Rb2LiAgThO4 (Cm)

This crystal was built from Rb2Li2ThO4 (C2/m) by replacing 50% of the Li by Ag in an ordered pattern.

HSE06: hybrid DFT, gave the structure
r2SCAN: meta-GGA DFT, relaxed for itself
MACE-MPA-0: machine-learned potential, relaxed for itself

Computing times, on virtual CPUs of a shared AMD EPYC server
Method | k-points | One run
HSE06 | 7×7×4 | 85 s on 4 CPUs
r2SCAN | 7×7×4 | 97 s on 1 CPU
r2SCAN+D3(BJ) | 7×7×4 | 81 s on 1 CPU
HSE12 | 4×4×3 | 1.7 min on 1 CPU
MACE-MPA-0 | n/a | under 1 s on 1 CPU
One run is the wall time to compute the 9-atom cell from scratch, at fixed geometry with those k-points, plus any analysis of its bands, orbitals and charges, which differs between methods. Semilocal runs correct the energies, forces and stresses of HSE12 for a coarse k-mesh, and a single run's time leaves them out.

An atom moved by 0.9 Å as the cell relaxed, so its bonds may not be those that it was built with. The cell's proportions changed by 33% as it relaxed. Spin-orbit coupling is left out of the properties listed below, though the crystal holds Th.

The crystal is monoclinic (Cm). Its primitive cell in JSON:
{"lattice_angstrom": [[0.0, 0.0, -3.6986], [5.0961, 4.1998, 1.8493], [0.7394, -7.9385, 0.0]], "species": ["Ag", "Li", "O", "O", "O", "O", "Rb", "Rb", "Th"], "fractional": [[0.6289, 0.2578, 0.8536], [0.3151, 0.6303, 0.0508], [0.7999, 0.5998, 0.9068], [0.2033, 0.4065, 0.162], [0.4568, 0.9137, 0.8028], [0.503, 0.0059, 0.2151], [0.8822, 0.7645, 0.405], [0.2066, 0.4132, 0.5711], [0.0042, 0.0083, 0.0328]]}

At 0 K, HSE06 finds no imaginary vibration at the zone centre.

Band gap (eV): HSE06 gives 3.66, r2SCAN gives 2.86
Formation energy (eV/atom): HSE06 gives −1.996, r2SCAN gives −2.154, MACE-MPA-0 gives −2.077
Volume per atom (Å³): HSE06 gives 17.90, r2SCAN gives 17.68, MACE-MPA-0 gives 18.58
Bulk modulus (GPa): MACE-MPA-0 gives 33

In HSE06 the gap is indirect.